Relaxed structures: Ti3Ge

In Ti3Ge, one Ge atom in 9 was replaced by Ga, Sn or Bi. All runs used one cell of 36 atoms, in which the atoms and the lattice relaxed.

Ti3Ge (I4/mmm), relaxed in HISS:
{"group": "I4/mmm", "cell": {"a": 3.857, "c": 8.537}, "sites": [["Ge", "2b", 0, 0, 0.5], ["Ti", "2a", 0, 0, 0], ["Ti", "4d", 0, 0.5, 0.25]]}

Ga substituting for Ge in Ti3Ge (I4/mmm), 1 in 9, relaxed in r2SCAN:
{"group": "I4/mmm", "cell": {"a": 11.617, "c": 8.576}, "sites": [["Ga", "2b", 0, 0, 0.5], ["Ge", "8h", 0.1664, 0.1664, 0], ["Ge", "8j", 0, 0.3331, 0.5], ["Ti", "2a", 0, 0, 0], ["Ti", "4d", 0, 0.5, 0.25], ["Ti", "8h", 0.1674, 0.1674, 0.5], ["Ti", "8i", 0, 0.333, 0], ["Ti", "16k", 0.1666, 0.3334, 0.25], ["Ti", "16n", 0, 0.1671, 0.2501]]}

Ga substituting for Ge in Ti3Ge (I4/mmm), 1 in 9, relaxed in PBEsol:
{"group": "I4/mmm", "cell": {"a": 11.518, "c": 8.492}, "sites": [["Ga", "2a", 0, 0, 0], ["Ge", "8h", 0.1664, 0.1664, 0.5], ["Ge", "8i", 0, 0.3331, 0], ["Ti", "2b", 0, 0, 0.5], ["Ti", "4d", 0, 0.5, 0.25], ["Ti", "8h", 0.1675, 0.1675, 0], ["Ti", "8j", 0, 0.333, 0.5], ["Ti", "16k", 0.1666, 0.3334, 0.25], ["Ti", "16n", 0, 0.1671, 0.2501]]}

Ga substituting for Ge in Ti3Ge (I4/mmm), 1 in 9, relaxed in HSE06:
{"group": "I4/mmm", "cell": {"a": 11.599, "c": 8.566}, "sites": [["Ga", "2b", 0, 0, 0.5], ["Ge", "8h", 0.1664, 0.1664, 0], ["Ge", "8j", 0, 0.3331, 0.5], ["Ti", "2a", 0, 0, 0], ["Ti", "4d", 0, 0.5, 0.25], ["Ti", "8h", 0.1674, 0.1674, 0.5], ["Ti", "8i", 0, 0.333, 0], ["Ti", "16k", 0.1666, 0.3334, 0.25], ["Ti", "16n", 0, 0.1672, 0.25]]}

Sn substituting for Ge in Ti3Ge (I4/mmm), 1 in 9, relaxed in r2SCAN:
{"group": "I4/mmm", "cell": {"a": 11.677, "c": 8.591}, "sites": [["Ge", "8h", 0.1657, 0.1657, 0.5], ["Ge", "8i", 0, 0.3327, 0], ["Sn", "2a", 0, 0, 0], ["Ti", "2b", 0, 0, 0.5], ["Ti", "4d", 0, 0.5, 0.25], ["Ti", "8h", 0.1719, 0.1719, 0], ["Ti", "8j", 0, 0.3335, 0.5], ["Ti", "16k", 0.1666, 0.3334, 0.25], ["Ti", "16n", 0, 0.1688, 0.2539]]}

Sn substituting for Ge in Ti3Ge (I4/mmm), 1 in 9, relaxed in PBEsol:
{"group": "I4/mmm", "cell": {"a": 11.575, "c": 8.51}, "sites": [["Ge", "8h", 0.1657, 0.1657, 0.5], ["Ge", "8i", 0, 0.3325, 0], ["Sn", "2a", 0, 0, 0], ["Ti", "2b", 0, 0, 0.5], ["Ti", "4d", 0, 0.5, 0.25], ["Ti", "8h", 0.1719, 0.1719, 0], ["Ti", "8j", 0, 0.3337, 0.5], ["Ti", "16k", 0.1666, 0.3334, 0.25], ["Ti", "16n", 0, 0.1688, 0.254]]}

Sn substituting for Ge in Ti3Ge (I4/mmm), 1 in 9, relaxed in HSE06:
{"group": "I4/mmm", "cell": {"a": 11.66, "c": 8.572}, "sites": [["Ge", "8h", 0.1658, 0.1658, 0], ["Ge", "8j", 0, 0.3329, 0.5], ["Sn", "2b", 0, 0, 0.5], ["Ti", "2a", 0, 0, 0], ["Ti", "4d", 0, 0.5, 0.25], ["Ti", "8h", 0.172, 0.172, 0.5], ["Ti", "8i", 0, 0.3329, 0], ["Ti", "16k", 0.1666, 0.3334, 0.25], ["Ti", "16n", 0, 0.1686, 0.2461]]}

Bi substituting for Ge in Ti3Ge (I4/mmm), 1 in 9, relaxed in r2SCAN:
{"group": "I4/mmm", "cell": {"a": 11.709, "c": 8.591}, "sites": [["Bi", "2b", 0, 0, 0.5], ["Ge", "8h", 0.1655, 0.1655, 0], ["Ge", "8j", 0, 0.3318, 0.5], ["Ti", "2a", 0, 0, 0], ["Ti", "4d", 0, 0.5, 0.25], ["Ti", "8h", 0.1739, 0.1739, 0.5], ["Ti", "8i", 0, 0.3344, 0], ["Ti", "16k", 0.1667, 0.3333, 0.25], ["Ti", "16n", 0, 0.17, 0.2429]]}

Bi substituting for Ge in Ti3Ge (I4/mmm), 1 in 9, relaxed in PBEsol:
{"group": "I4/mmm", "cell": {"a": 11.609, "c": 8.508}, "sites": [["Bi", "2b", 0, 0, 0.5], ["Ge", "8h", 0.1655, 0.1655, 0], ["Ge", "8j", 0, 0.3315, 0.5], ["Ti", "2a", 0, 0, 0], ["Ti", "4d", 0, 0.5, 0.25], ["Ti", "8h", 0.174, 0.174, 0.5], ["Ti", "8i", 0, 0.3348, 0], ["Ti", "16k", 0.1667, 0.3333, 0.25], ["Ti", "16n", 0, 0.1701, 0.243]]}

Bi substituting for Ge in Ti3Ge (I4/mmm), 1 in 9, relaxed in HSE06:
{"group": "I4/mmm", "cell": {"a": 11.694, "c": 8.568}, "sites": [["Bi", "2b", 0, 0, 0.5], ["Ge", "8h", 0.1657, 0.1657, 0], ["Ge", "8j", 0, 0.3321, 0.5], ["Ti", "2a", 0, 0, 0], ["Ti", "4d", 0, 0.5, 0.25], ["Ti", "8h", 0.174, 0.174, 0.5], ["Ti", "8i", 0, 0.3334, 0], ["Ti", "16k", 0.1668, 0.3332, 0.25], ["Ti", "16n", 0, 0.1697, 0.2429]]}

Bi substituting for Ge in Ti3Ge (I4/mmm), 1 in 9, relaxed in HISS:
{"group": "I4/mmm", "cell": {"a": 11.66, "c": 8.565}, "sites": [["Bi", "2b", 0, 0, 0.5], ["Ge", "8h", 0.1658, 0.1658, 0], ["Ge", "8j", 0, 0.3323, 0.5], ["Ti", "2a", 0, 0, 0], ["Ti", "4d", 0, 0.5, 0.25], ["Ti", "8h", 0.1738, 0.1738, 0.5], ["Ti", "8i", 0, 0.3329, 0], ["Ti", "16k", 0.1669, 0.3331, 0.25], ["Ti", "16n", 0, 0.1694, 0.2427]]}
